Relaxed structures: GeSiCSn

Hydrostatic pressure was applied to GeSiCSn. The atoms and the lattice relaxed at each pressure.

GeSiCSn (Pmm2), unstable to distortion according to a learned potential, relaxed in PBE (VASP):
{"group": "Pmm2", "cell": {"a": 3.268, "b": 4.003, "c": 5.642}, "sites": [["C", "1c", 0.5, 0, 0.7758], ["Ge", "1b", 0, 0.5, 0.1927], ["Si", "1a", 0, 0, 0.9519], ["Sn", "1d", 0.5, 0.5, 0.5796]]}

GeSiCSn (Pmm2), at 4 GPa, relaxed in PBE (VASP):
{"group": "Pmm2", "cell": {"a": 3.225, "b": 3.956, "c": 5.541}, "sites": [["C", "1c", 0.5, 0, 0.7736], ["Ge", "1b", 0, 0.5, 0.1931], ["Si", "1a", 0, 0, 0.9532], ["Sn", "1d", 0.5, 0.5, 0.5801]]}

GeSiCSn (Pmm2), at 8 GPa, relaxed in PBE (VASP):
{"group": "Pmm2", "cell": {"a": 3.187, "b": 3.921, "c": 5.459}, "sites": [["C", "1c", 0.5, 0, 0.7718], ["Ge", "1b", 0, 0.5, 0.1931], ["Si", "1a", 0, 0, 0.9543], ["Sn", "1d", 0.5, 0.5, 0.5808]]}

GeSiCSn (Pmm2), at 16 GPa, relaxed in PBE (VASP):
{"group": "Pmm2", "cell": {"a": 3.118, "b": 3.879, "c": 5.321}, "sites": [["C", "1c", 0.5, 0, 0.7683], ["Ge", "1b", 0, 0.5, 0.1921], ["Si", "1a", 0, 0, 0.9564], ["Sn", "1d", 0.5, 0.5, 0.5832]]}
